Relaxed structures: Cr3Ru3P2

Biaxial strain was applied to Cr3Ru3P2 in the (010) plane. Positive strain is tensile. Indices refer to the conventional cell of the ordered crystal (Pm). On the hexagonal axes of the simpler crystal in which Cr and Ru aren't told apart, (010) is of the type {11-20}. The atoms and the rest of the lattice relaxed, so that the only stress is the imposed one.

Cr3Ru3P2 (Pm), -1% biaxial strain in the (010) plane, relaxed in PBEsol (VASP):
{"group": "Pm", "cell": {"a": 4.792, "b": 2.844, "c": 7.215, "beta": 90.47}, "sites": [["Cr", "1a", 0.6476, 0, 0.2669], ["Cr", "1b", 0.1672, 0.5, 0.276], ["Cr", "1b", 0.5031, 0.5, 0.0171], ["P", "1a", 0.995, 0, 0.4914], ["P", "1b", 0.5053, 0.5, 0.4941], ["Ru", "1a", 0.0149, 0, 0.0111], ["Ru", "1a", 0.6654, 0, 0.7246], ["Ru", "1b", 0.1681, 0.5, 0.7187]]}

Cr3Ru3P2 (Pm), +1% biaxial strain in the (010) plane, relaxed in PBEsol (VASP):
{"group": "Pm", "cell": {"a": 4.888, "b": 2.785, "c": 7.36, "beta": 90.47}, "sites": [["Cr", "1a", 0.6511, 0, 0.2665], ["Cr", "1b", 0.1748, 0.5, 0.2743], ["Cr", "1b", 0.497, 0.5, 0.0181], ["P", "1a", 0.9932, 0, 0.4912], ["P", "1b", 0.5031, 0.5, 0.4959], ["Ru", "1a", 0.0118, 0, 0.0108], ["Ru", "1a", 0.6667, 0, 0.7246], ["Ru", "1b", 0.169, 0.5, 0.7186]]}

Cr3Ru3P2 (Pm), +2% biaxial strain in the (010) plane, relaxed in PBEsol (VASP):
{"group": "Pm", "cell": {"a": 4.937, "b": 2.756, "c": 7.433, "beta": 90.47}, "sites": [["Cr", "1a", 0.6543, 0, 0.2673], ["Cr", "1b", 0.1795, 0.5, 0.2726], ["Cr", "1b", 0.4926, 0.5, 0.0173], ["P", "1a", 0.9931, 0, 0.4908], ["P", "1b", 0.5024, 0.5, 0.4972], ["Ru", "1a", 0.0092, 0, 0.0111], ["Ru", "1a", 0.6669, 0, 0.7251], ["Ru", "1b", 0.1688, 0.5, 0.7186]]}

Cr3Ru3P2 (Pm), +2% biaxial strain in the (010) plane, other dimensions held, relaxed in PBEsol (VASP):
{"group": "Pm", "cell": {"a": 4.937, "b": 2.814, "c": 7.433, "beta": 90.47}, "sites": [["Cr", "1a", 0.6492, 0, 0.2668], ["Cr", "1b", 0.1752, 0.5, 0.2743], ["Cr", "1b", 0.497, 0.5, 0.0199], ["P", "1a", 0.9936, 0, 0.4915], ["P", "1b", 0.5024, 0.5, 0.4969], ["Ru", "1a", 0.0135, 0, 0.0106], ["Ru", "1a", 0.6676, 0, 0.7227], ["Ru", "1b", 0.1683, 0.5, 0.7174]]}
